Relaxed structures: Cu

In pure Cu, one Cu atom in 27 was replaced by Fe, Ni or Zn. All runs used one cell of 27 atoms, in which the atoms and the lattice relaxed.

Fe substituting for Cu in Cu (Fm-3m), 1 in 27, relaxed in PBEsol (Quantum ESPRESSO):
{"group": "Fm-3m", "cell": {"a": 10.665}, "sites": [["Cu", "24e", 0, 0, 0.3334], ["Cu", "32f", 0.1666, 0.1666, 0.3334], ["Cu", "48h", 0, 0.1658, 0.1658], ["Fe", "4a", 0, 0, 0]]}

Ni substituting for Cu in Cu (Fm-3m), 1 in 27, relaxed in PBEsol (Quantum ESPRESSO):
{"group": "Fm-3m", "cell": {"a": 10.665}, "sites": [["Cu", "24e", 0, 0, 0.3333], ["Cu", "32f", 0.1666, 0.1666, 0.3334], ["Cu", "48h", 0, 0.1661, 0.1661], ["Ni", "4a", 0, 0, 0]]}

Zn substituting for Cu in Cu (Fm-3m), 1 in 27, relaxed in PBEsol (Quantum ESPRESSO):
{"group": "Fm-3m", "cell": {"a": 10.695}, "sites": [["Cu", "24e", 0, 0, 0.3336], ["Cu", "32f", 0.1667, 0.1667, 0.3333], ["Cu", "48h", 0, 0.1673, 0.1673], ["Zn", "4a", 0, 0, 0]]}
